Relaxed structures: Nb3VSe6

In Nb3VSe6, every V atom was replaced by Cr, Mn or Ni. Each began in the structure of Nb3VSe6, and the atoms and the lattice relaxed within its symmetry.

Nb3CrSe6 (P6322), spin-polarized, relaxed in PBEsol (VASP):
{"group": "P6_322", "cell": {"a": 5.955, "c": 12.489}, "sites": [["Cr", "2c", "1/3", "2/3", 0.25], ["Nb", "2a", 0, 0, 0], ["Nb", "4f", "1/3", "2/3", 0.0006], ["Se", "12i", 0.0062, 0.3337, 0.8664]]}

Nb3NiSe6 (P6322), spin-polarized, not the ground state, relaxed in PBEsol (VASP):
{"group": "P6_322", "cell": {"a": 5.959, "c": 12.199}, "sites": [["Nb", "2a", 0, 0, 0], ["Nb", "4f", "1/3", "2/3", 0.0009], ["Ni", "2c", "1/3", "2/3", 0.25], ["Se", "12i", 0.0068, 0.3341, 0.8637]]}
